Relaxed structures: SiC

Sheets with different numbers of (0001) layers were taken from layered SiC, stacked as in the bulk. Each sheet stands free in vacuum, and its atoms and in-plane lattice relaxed.

A sheet of SiC (P-6m2), 4 layers, relaxed in rev-vdW-DF2 (VASP):
8
Lattice="3.0961 0 0 -1.548 2.6813 0 0 0 22.984" pbc="T T F"
C 0 0 6.494
Si 1.548 0.894 6.504
Si 0 0 9.829
C 0 1.788 9.828
C 0 0 13.148
Si 1.548 0.894 13.146
Si 0 0 16.486
C 0 1.788 16.502
